Tetragonal TiVMnRu from first principles

This crystal was modelled from TiVMnFe (P4mm; itself made from VFe by substitution) by replacing Fe by Ru.

Method
PBEsol: plane-wave DFT (VASP), gave the structure
PET-OMat-S: machine-learned potential, relaxed for itself
RPBE: plane-wave DFT (Quantum ESPRESSO), relaxed for itself

Computing times, on virtual CPUs of a shared server
Method | k-points | One run
PBEsol (VASP) | 12×12×6 | not given
RPBE (Quantum ESPRESSO) | 12×12×6 | 1.7 min on 2 CPUs
r2SCAN (GPAW) | 12×12×6 | not given
PET-OMat-S | n/a | under 1 s on 1 CPU
One run is the wall time to compute the 4-atom cell from scratch, at fixed geometry with those k-points, plus any analysis of its bands, orbitals and charges, which differs between methods.

The density of states is a broadened average over interpolated bands, and can be 20% or more from the value at the Fermi level itself. The properties listed below are for a state with no moment on Mn. The formation energy's elemental references include antiferromagnetic fcc Mn. The Fermi velocity is from interpolated bands, which at times puts it 10 to 20% too low.

Structure
The crystal is tetragonal (P4mm). Its primitive cell in extended XYZ format, in Å:
4
Lattice="2.9411 0 0 0 2.9411 0 0 0 5.9259" pbc="T T T"
Ti 1.471 1.471 1.427
V 1.471 1.471 4.517
Mn 0 0 5.869
Ru 0 0 3.002

Properties
Property | PBEsol | PET-OMat-S | RPBE
Formation energy (eV/atom) | −0.453 | −0.442 | n/a
Volume per atom (Å³) | 12.81 | 13.28 | 13.54
Bulk modulus (GPa) | n/a | 210 | n/a
Density of states at E_F (states/eV per atom) | 0.30 | n/a | 0.30
Mean Fermi velocity (10⁵ m/s) | 4.3 | n/a | 4.1

It has no band gap in PBEsol.

Stability
At 0 K, PET-OMat-S finds no imaginary vibration in a supercell of 16 atoms.